Relaxed structures: MgCdS2

In MgCdS2, one S atom in 16 (next to 2 Cd and 4 Mg) was replaced by P or I. All runs used one cell of 32 atoms, in which the atoms and the lattice relaxed.

P substituting for S (next to 2 Cd and 4 Mg) in MgCdS2 (P4/mmm), 1 in 16, spin-polarized, relaxed in r2SCAN (VASP):
{"group": "I4/mmm", "cell": {"a": 10.726, "c": 10.666}, "sites": [["Cd", "4d", 0, 0.5, 0.25], ["Cd", "4e", 0, 0, 0.2498], ["Cd", "8f", 0.25, 0.25, 0.25], ["Mg", "8i", 0, 0.2468, 0], ["Mg", "8j", 0, 0.2498, 0.5], ["P", "2a", 0, 0, 0], ["S", "2b", 0, 0, 0.5], ["S", "4c", 0, 0.5, 0], ["S", "8h", 0.2461, 0.2461, 0.5], ["S", "16n", 0, 0.2505, 0.2497]]}

P substituting for S (next to 2 Cd and 4 Mg) in MgCdS2 (P4/mmm), 1 in 16, spin-polarized, relaxed in PBEsol (VASP):
{"group": "I4/mmm", "cell": {"a": 10.652, "c": 10.58}, "sites": [["Cd", "4d", 0, 0.5, 0.25], ["Cd", "4e", 0, 0, 0.2479], ["Cd", "8f", 0.25, 0.25, 0.25], ["Mg", "8i", 0, 0.2473, 0], ["Mg", "8j", 0, 0.2499, 0.5], ["P", "2a", 0, 0, 0], ["S", "2b", 0, 0, 0.5], ["S", "4c", 0, 0.5, 0], ["S", "8h", 0.2466, 0.2466, 0.5], ["S", "16n", 0, 0.2511, 0.2502]]}

I substituting for S (next to 2 Cd and 4 Mg) in MgCdS2 (P4/mmm), 1 in 16, relaxed in r2SCAN (VASP):
{"group": "I4/mmm", "cell": {"a": 10.782, "c": 10.896}, "sites": [["Cd", "4d", 0, 0.5, 0.25], ["Cd", "4e", 0, 0, 0.2667], ["Cd", "8f", 0.25, 0.25, 0.25], ["I", "2a", 0, 0, 0], ["Mg", "8i", 0, 0.2718, 0], ["Mg", "8j", 0, 0.2489, 0.5], ["S", "2b", 0, 0, 0.5], ["S", "4c", 0, 0.5, 0], ["S", "8h", 0.2486, 0.2486, 0.5], ["S", "16n", 0, 0.2505, 0.2487]]}

I substituting for S (next to 2 Cd and 4 Mg) in MgCdS2 (P4/mmm), 1 in 16, relaxed in PBEsol (VASP):
{"group": "I4/mmm", "cell": {"a": 10.706, "c": 10.809}, "sites": [["Cd", "4d", 0, 0.5, 0.25], ["Cd", "4e", 0, 0, 0.2667], ["Cd", "8f", 0.25, 0.25, 0.25], ["I", "2a", 0, 0, 0], ["Mg", "8i", 0, 0.2711, 0], ["Mg", "8j", 0, 0.2492, 0.5], ["S", "2b", 0, 0, 0.5], ["S", "4c", 0, 0.5, 0], ["S", "8h", 0.2492, 0.2492, 0.5], ["S", "16n", 0, 0.2503, 0.2489]]}
